Nb2Cr4Mo3 (P-3m1)

This crystal was modelled from Nb2W4Mo3 (P-3m1) by replacing W by Cr.

Method
The geometry is from r2SCAN (VASP, 450 eV cutoff) under symmetry constraints. Single-point runs followed with RPA@r2SCAN (VASP). Values from PBEsol (VASP) and the machine-learned potential SevenNet-0 follow a separate relaxation.

Computing times, on virtual CPUs of a shared AMD EPYC server
Method | k-points | One run
r2SCAN (VASP) | 8×8×4 | 5.1 min on 2 CPUs
PBEsol (VASP) | 8×8×4 | 3 min on 2 CPUs
MS-B86bl (VASP) | 8×8×4 | 6.8 min on 1 CPU
RPA@r2SCAN (VASP) | n/a | 3.1 h on 16 CPUs
SevenNet-0 | n/a | under 1 s on 1 CPU
One run is the wall time to compute the 9-atom cell from scratch, at fixed geometry with those k-points, plus any analysis of its bands, orbitals and charges, which differs between methods. The RPA's time for a cell covers about twenty starts of its program, on the primitive cell and several k-meshes, which count as one run.

The properties listed below are for a state with no moment on Cr. The RPA's numerical error is about 5 meV per atom in a crystal with a clear gap and 15 in one without, or at times three times that, so it doesn't resolve smaller differences. Its formation energies count from magnetic elements whose own energies can be 0.1 to 0.2 eV per atom off. The density of states is a broadened average over interpolated bands, and can be 20% or more from the value at the Fermi level itself.

Properties
Property | r2SCAN | PBEsol | RPA@r2SCAN | SevenNet-0
Formation energy (eV/atom) | 0.157 | 0.040 | 0.020 | −0.029
Volume per atom (Å³) | 14.28 | 14.00 | n/a | 14.47
Bulk modulus (GPa) | n/a | n/a | n/a | 232
Density of states at E_F (states/eV per atom) | 0.49 | 0.58 | n/a | n/a

It has no band gap in r2SCAN, and the states at the Fermi level are mainly Cr d and Mo d.

Stability
At 0 K, SevenNet-0 finds no imaginary vibration in a supercell of 36 atoms. In r2SCAN it is unstable against its elements.

Structure
The crystal is trigonal (P-3m1). Its primitive cell in extended XYZ format, in Å:
9
Lattice="4.3065 0 0 -2.1533 3.7295 0 0 0 8.0002" pbc="T T T"
Nb 0 2.486 1.728
Nb 2.153 1.243 6.272
Mo 0 0 0
Mo 0 2.486 4.51
Mo 2.153 1.243 3.491
Cr 0 0 2.717
Cr 0 0 5.284
Cr 0 2.486 7.102
Cr 2.153 1.243 0.898